Relaxed structures: Al2AsSb

One point defect at a time was put into Al2AsSb: As vacancy (site 1 of 2); As vacancy (site 2 of 2); Sb vacancy (site 1 of 2). The perfect cell has 32 atoms. Its lattice was held, and the atoms relaxed.

Al2AsSb (P3m1), relaxed in r2SCAN:
{"group": "P3m1", "cell": {"a": 4.18, "c": 13.79}, "sites": [["Al", "1a", 0, 0, 0.2662], ["Al", "1a", 0, 0, 0.7348], ["Al", "1c", "2/3", "1/3", 0.0006], ["Al", "1c", "2/3", "1/3", 0.5006], ["As", "1a", 0, 0, 0.4455], ["As", "1c", "2/3", "1/3", 0.6802], ["Sb", "1a", 0, 0, 0.9286], ["Sb", "1c", "2/3", "1/3", 0.1937]]}

Al2AsSb (P3m1), relaxed in r2SCAN+D3(BJ)-ATM:
{"group": "P3m1", "cell": {"a": 4.163, "c": 13.741}, "sites": [["Al", "1a", 0, 0, 0.2653], ["Al", "1a", 0, 0, 0.7336], ["Al", "1c", "2/3", "1/3", 0.4994], ["Al", "1c", "2/3", "1/3", 0.9994], ["As", "1a", 0, 0, 0.5543], ["As", "1c", "2/3", "1/3", 0.3198], ["Sb", "1a", 0, 0, 0.0716], ["Sb", "1c", "2/3", "1/3", 0.8064]]}

A neutral As vacancy (site 1 of 2) in Al2AsSb (P3m1), 32-atom cell, spin-polarized, relaxed in r2SCAN:
{"group": "P3m1", "cell": {"a": 8.36, "c": 13.79}, "sites": [["Al", "1b", "1/3", "2/3", 0.321], ["Al", "1b", "1/3", "2/3", 0.7305], ["Al", "1c", "2/3", "1/3", 0.5016], ["Al", "1c", "2/3", "1/3", 0.9954], ["Al", "3d", 0.1638, 0.3276, 0.4903], ["Al", "3d", 0.17, 0.3401, 0.0061], ["Al", "3d", 0.3308, 0.1654, 0.7331], ["Al", "3d", 0.3328, 0.1664, 0.2611], ["As", "1c", "2/3", "1/3", 0.6814], ["As", "3d", 0.1677, 0.3354, 0.6725], ["As", "3d", 0.3385, 0.1693, 0.4405], ["Sb", "1b", "1/3", "2/3", 0.925], ["Sb", "1c", "2/3", "1/3", 0.1884], ["Sb", "3d", 0.1772, 0.3544, 0.2036], ["Sb", "3d", 0.3277, 0.1639, 0.9301]]}

A neutral As vacancy (site 1 of 2) in Al2AsSb (P3m1), 32-atom cell, spin-polarized, relaxed in PBEsol:
{"group": "P3m1", "cell": {"a": 8.344, "c": 13.748}, "sites": [["Al", "1a", 0, 0, 0.346], ["Al", "1a", 0, 0, 0.7289], ["Al", "1b", "1/3", "2/3", 0.5002], ["Al", "1b", "1/3", "2/3", 0.9937], ["Al", "3d", 0.3256, 0.1628, 0.0089], ["Al", "3d", 0.3279, 0.1639, 0.4847], ["Al", "3d", 0.5005, 0.0009, 0.2617], ["Al", "3d", 0.5021, 0.0041, 0.73], ["As", "1b", "1/3", "2/3", 0.6814], ["As", "3d", 0.0049, 0.5024, 0.4409], ["As", "3d", 0.3302, 0.1651, 0.6694], ["Sb", "1a", 0, 0, 0.9244], ["Sb", "1b", "1/3", "2/3", 0.1864], ["Sb", "3d", 0.3031, 0.1515, 0.2068], ["Sb", "3d", 0.504, 0.0079, 0.9289]]}

A neutral As vacancy (site 1 of 2) in Al2AsSb (P3m1), 32-atom cell, spin-polarized, relaxed in r2SCAN+D3(BJ)-ATM:
{"group": "P3m1", "cell": {"a": 8.327, "c": 13.741}, "sites": [["Al", "1a", 0, 0, 0.3248], ["Al", "1a", 0, 0, 0.7303], ["Al", "1b", "1/3", "2/3", 0.5016], ["Al", "1b", "1/3", "2/3", 0.9948], ["Al", "3d", 0.3261, 0.1631, 0.0067], ["Al", "3d", 0.3371, 0.1686, 0.4894], ["Al", "3d", 0.5001, 0.0002, 0.2611], ["Al", "3d", 0.5014, 0.0028, 0.7327], ["As", "1b", "1/3", "2/3", 0.6816], ["As", "3d", 0.0054, 0.5027, 0.4405], ["As", "3d", 0.331, 0.1655, 0.6719], ["Sb", "1a", 0, 0, 0.9246], ["Sb", "1b", "1/3", "2/3", 0.1877], ["Sb", "3d", 0.3109, 0.1555, 0.2042], ["Sb", "3d", 0.5031, 0.0062, 0.9299]]}

A neutral As vacancy (site 2 of 2) in Al2AsSb (P3m1), 32-atom cell, spin-polarized, relaxed in r2SCAN:
{"group": "P3m1", "cell": {"a": 8.36, "c": 13.79}, "sites": [["Al", "1a", 0, 0, 0.5309], ["Al", "1a", 0, 0, 0.9993], ["Al", "1c", "2/3", "1/3", 0.2634], ["Al", "1c", "2/3", "1/3", 0.737], ["Al", "3d", 0.0034, 0.5017, 0.9989], ["Al", "3d", 0.1649, 0.3299, 0.2698], ["Al", "3d", 0.1676, 0.3352, 0.727], ["Al", "3d", 0.5001, 0.0002, 0.499], ["As", "1c", "2/3", "1/3", 0.4429], ["As", "3d", 0.1632, 0.3264, 0.4509], ["As", "3d", 0.5018, 0.0036, 0.6782], ["Sb", "1a", 0, 0, 0.1928], ["Sb", "1c", "2/3", "1/3", 0.9308], ["Sb", "3d", 0.0034, 0.5017, 0.1943], ["Sb", "3d", 0.1655, 0.3311, 0.9229]]}

A neutral As vacancy (site 2 of 2) in Al2AsSb (P3m1), 32-atom cell, spin-polarized, relaxed in PBEsol:
{"group": "P3m1", "cell": {"a": 8.344, "c": 13.748}, "sites": [["Al", "1a", 0, 0, 0.5494], ["Al", "1a", 0, 0, 0.9989], ["Al", "1c", "2/3", "1/3", 0.2628], ["Al", "1c", "2/3", "1/3", 0.7357], ["Al", "3d", 0.0066, 0.5033, 0.9974], ["Al", "3d", 0.161, 0.3219, 0.719], ["Al", "3d", 0.1642, 0.3284, 0.2739], ["Al", "3d", 0.5002, 0.0004, 0.4995], ["As", "1c", "2/3", "1/3", 0.4422], ["As", "3d", 0.1611, 0.3221, 0.4552], ["As", "3d", 0.5018, 0.0037, 0.6789], ["Sb", "1a", 0, 0, 0.1925], ["Sb", "1c", "2/3", "1/3", 0.9312], ["Sb", "3d", 0.0059, 0.503, 0.1939], ["Sb", "3d", 0.1647, 0.3294, 0.9182]]}

A neutral As vacancy (site 2 of 2) in Al2AsSb (P3m1), 32-atom cell, spin-polarized, relaxed in r2SCAN+D3(BJ)-ATM:
{"group": "P3m1", "cell": {"a": 8.327, "c": 13.741}, "sites": [["Al", "1a", 0, 0, 0.263], ["Al", "1a", 0, 0, 0.737], ["Al", "1b", "1/3", "2/3", 0.5334], ["Al", "1b", "1/3", "2/3", 0.9995], ["Al", "3d", 0.0038, 0.5019, 0.2703], ["Al", "3d", 0.333, 0.1665, 0.4989], ["Al", "3d", 0.3371, 0.1686, 0.9988], ["Al", "3d", 0.5001, 0.0002, 0.7262], ["As", "1a", 0, 0, 0.4426], ["As", "3d", 0.0076, 0.5038, 0.4515], ["As", "3d", 0.3295, 0.1648, 0.6782], ["Sb", "1a", 0, 0, 0.9309], ["Sb", "1b", "1/3", "2/3", 0.1927], ["Sb", "3d", 0.0026, 0.5013, 0.9222], ["Sb", "3d", 0.3372, 0.1686, 0.1943]]}

A neutral Sb vacancy (site 1 of 2) in Al2AsSb (P3m1), 32-atom cell, spin-polarized, relaxed in r2SCAN:
{"group": "P3m1", "cell": {"a": 8.36, "c": 13.79}, "sites": [["Al", "1a", 0, 0, 0.0206], ["Al", "1a", 0, 0, 0.5015], ["Al", "1c", "2/3", "1/3", 0.2658], ["Al", "1c", "2/3", "1/3", 0.7334], ["Al", "3d", 0.0006, 0.5003, 0.4991], ["Al", "3d", 0.1563, 0.3127, 0.2615], ["Al", "3d", 0.166, 0.3319, 0.737], ["Al", "3d", 0.5, 0.0001, 0.9992], ["As", "1a", 0, 0, 0.6808], ["As", "1c", "2/3", "1/3", 0.4453], ["As", "3d", 0.0011, 0.5006, 0.68], ["As", "3d", 0.1655, 0.3309, 0.442], ["Sb", "1c", "2/3", "1/3", 0.927], ["Sb", "3d", 0.0001, 0.5, 0.1928], ["Sb", "3d", 0.1628, 0.3256, 0.9328]]}

A neutral Sb vacancy (site 1 of 2) in Al2AsSb (P3m1), 32-atom cell, spin-polarized, relaxed in PBEsol:
{"group": "P3m1", "cell": {"a": 8.344, "c": 13.748}, "sites": [["Al", "1a", 0, 0, 0.0417], ["Al", "1a", 0, 0, 0.4998], ["Al", "1c", "2/3", "1/3", 0.2671], ["Al", "1c", "2/3", "1/3", 0.7314], ["Al", "3d", 0.0003, 0.5002, 0.9973], ["Al", "3d", 0.0027, 0.5014, 0.498], ["Al", "3d", 0.1557, 0.3114, 0.2561], ["Al", "3d", 0.1648, 0.3297, 0.7394], ["As", "1a", 0, 0, 0.6801], ["As", "1c", "2/3", "1/3", 0.4473], ["As", "3d", 0.0034, 0.5017, 0.6807], ["As", "3d", 0.1649, 0.3298, 0.4387], ["Sb", "1c", "2/3", "1/3", 0.9249], ["Sb", "3d", 0.158, 0.316, 0.9372], ["Sb", "3d", 0.5008, 0.0017, 0.191]]}

A neutral Sb vacancy (site 1 of 2) in Al2AsSb (P3m1), 32-atom cell, spin-polarized, relaxed in r2SCAN+D3(BJ)-ATM:
{"group": "P3m1", "cell": {"a": 8.327, "c": 13.741}, "sites": [["Al", "1a", 0, 0, 0.0259], ["Al", "1a", 0, 0, 0.5012], ["Al", "1c", "2/3", "1/3", 0.2663], ["Al", "1c", "2/3", "1/3", 0.7328], ["Al", "3d", 0.0012, 0.5006, 0.4987], ["Al", "3d", 0.1554, 0.3107, 0.2599], ["Al", "3d", 0.1657, 0.3313, 0.7376], ["Al", "3d", 0.5001, 0.0002, 0.999], ["As", "1a", 0, 0, 0.6807], ["As", "1c", "2/3", "1/3", 0.4459], ["As", "3d", 0.0019, 0.5009, 0.6801], ["As", "3d", 0.1652, 0.3304, 0.4411], ["Sb", "1c", "2/3", "1/3", 0.9262], ["Sb", "3d", 0.1617, 0.3233, 0.9338], ["Sb", "3d", 0.5001, 0.0002, 0.1925]]}
